Relaxed structures: Cd3In

Films of Cd3In with (010) faces were cut to different thicknesses. Each has the bulk's composition, and bare surfaces. Indices refer to the conventional cell of the ordered crystal (Immm). On the tetragonal axes of the simpler crystal in which Cd and In aren't told apart, (010) is of the type {110}. The in-plane lattice was held at the bulk's, and all atoms relaxed.

The (010) surface of Cd3In (Immm), 5.5 Å film, relaxed in PBEsol (GPAW):
8
Lattice="2.9095 0 0 0 11.0861 0 0 0 15.7722" pbc="T T F"
Cd 0 0 6.419
Cd 1.455 2.614 6.534
In 0 5.543 6.513
Cd 1.455 8.472 6.534
Cd 0 2.929 9.238
Cd 0 8.157 9.238
In 1.455 0 9.259
Cd 1.455 5.543 9.353

The (010) surface of Cd3In (Immm), 8.3 Å film, relaxed in PBEsol (GPAW):
12
Lattice="2.9095 0 0 0 11.0861 0 0 0 18.5445" pbc="T T F"
Cd 0 0 6.401
In 0 5.543 6.493
Cd 1.455 2.659 6.551
Cd 1.455 8.427 6.551
In 1.455 0 9.272
Cd 0 2.896 9.272
Cd 1.455 5.543 9.272
Cd 0 8.19 9.272
Cd 1.455 2.659 11.993
Cd 1.455 8.427 11.993
Cd 0 0 12.143
In 0 5.543 12.052

The (010) surface of Cd3In (Immm), 11.1 Å film, relaxed in PBEsol (GPAW):
16
Lattice="2.9095 0 0 0 11.0861 0 0 0 21.3167" pbc="T T F"
Cd 0 0 6.301
Cd 1.455 2.636 6.624
Cd 1.455 8.45 6.624
In 0 5.543 6.698
In 1.455 0 9.133
Cd 0 2.877 9.318
Cd 0 8.209 9.318
Cd 1.455 5.543 9.457
Cd 0 0 11.86
Cd 1.455 2.666 11.998
Cd 1.455 8.42 11.998
In 0 5.543 12.184
In 1.455 0 14.619
Cd 0 2.907 14.692
Cd 0 8.179 14.692
Cd 1.455 5.543 15.015
